Crystal record: Ag2InVO5 (P4mm)

This crystal was derived from Ag2InNbO5 (P4mm; itself made from Na2Hf2O5 by substitution) by replacing Nb by V.

Method
VASP relaxed the cell in r2SCAN, with PBE PAW potentials (O, V_sv, Ag, In_d), a 520 eV cutoff, Gaussian smearing of 0.1 eV. A copy was also relaxed with PBE (VASP) and the machine-learned potential CHGNet 0.3.0.

Computing times, on virtual CPUs of a shared server
Method | k-points | One run
r2SCAN (VASP) | 8×8×4 | 4.4 min on 1 CPU
PBE (VASP) | 8×8×4 | 2.3 min on 1 CPU
r2SCAN+rVV10 (VASP) | 8×8×4 | 12 min on 1 CPU
CHGNet 0.3.0 | n/a | under 1 s on 1 CPU
One run is the wall time to compute the 9-atom cell from scratch, at fixed geometry with those k-points, plus any analysis of its bands, orbitals and charges, which differs between methods.

A machine-learned potential finds that this structure, once disturbed, distorts and gains at least 233 meV per atom.

Structure
The crystal is tetragonal (P4mm). Its primitive cell in extended XYZ format, in Å:
9
Lattice="3.8788 0 0 0 3.8788 0 0 0 7.9677" pbc="T T T"
O 1.939 0 1.62
O 1.939 0 6.317
O 1.939 1.939 4.333
O 0 1.939 1.62
O 0 1.939 6.317
V 1.939 1.939 6.002
Ag 0 0 0.071
Ag 0 0 3.474
In 1.939 1.939 2.118

Properties
Property | r2SCAN | PBE | CHGNet 0.3.0
Formation energy (eV/atom) | −1.200 | −1.013 | n/a
Volume per atom (Å³) | 13.32 | 13.87 | 13.23

It has no band gap in r2SCAN, and the states at the Fermi level are mainly O p and Ag d.

Stability
At 0 K, CHGNet 0.3.0 finds it unstable, with imaginary vibration at the zone centre (down to 322i cm⁻¹).